Computed properties of FeBC (P-6m2)

The starting structure is that of MgB2 (P6/mmm), with half of the B replaced by C and Mg replaced by Fe in one ordered arrangement.

Structure relaxed by PBE in the program GPAW. Also run on that structure: r2SCAN (VASP) and all-electron LDA (FLEUR). Relaxed separately: the machine-learned potential MACE-MPA-0.

Computing times, on virtual CPUs of a shared server
Method | k-points | One run
PBE (GPAW) | 16×16×10 | 2 min on 2 CPUs
LDA (FLEUR) | 16×16×10 | not given
r2SCAN (VASP) | 16×16×10 | not given
MACE-MPA-0 | n/a | under 1 s on 1 CPU
One run is the wall time to compute the 3-atom cell from scratch, at fixed geometry with those k-points, plus any analysis of its bands, orbitals and charges, which differs between methods.

A machine-learned potential finds that this structure, once disturbed, distorts and gains at least 105 meV per atom. The density of states is a broadened average over interpolated bands, and can be 20% or more from the value at the Fermi level itself. The formation energy's elemental references include diamond-cubic C. The Fermi velocity is from interpolated bands, which at times puts it 10 to 20% too low. Bulk FeBC was computed with parallel spins. At its relaxed geometry under PBE, the lower of two antiparallel starts ends about 45 meV per magnetic atom higher, and no other order was tried.

Property | PBE | MACE-MPA-0 | r2SCAN | LDA
Formation energy (eV/atom) | 0.169 | 0.229 | n/a | n/a
Spin moment per atom (μB) | 0.91 | n/a | 0.95 | 0.88
Volume per atom (Å³) | 7.96 | 8.08 | n/a | n/a
Density of states at E_F (states/eV per atom) | 0.30 | n/a | 0.21 | 0.41
Mean Fermi velocity (10⁵ m/s) | 4.0 | n/a | 4.5 | 3.5

It has no band gap in PBE, and the states at the Fermi level are mainly Fe d.

At 0 K, MACE-MPA-0 finds it unstable, with imaginary vibration at the zone centre (down to 146i cm⁻¹). In PBE it is unstable against its elements.

{"space_group": "P-6m2 (No. 187)", "abc_angstrom": [2.734, 2.734, 3.69], "angles": [90, 90, 120], "sites": [["B", "1f", 0.6667, 0.3333, 0.5], ["C", "1d", 0.3333, 0.6667, 0.5], ["Fe", "1a", 0, 0, 0]]}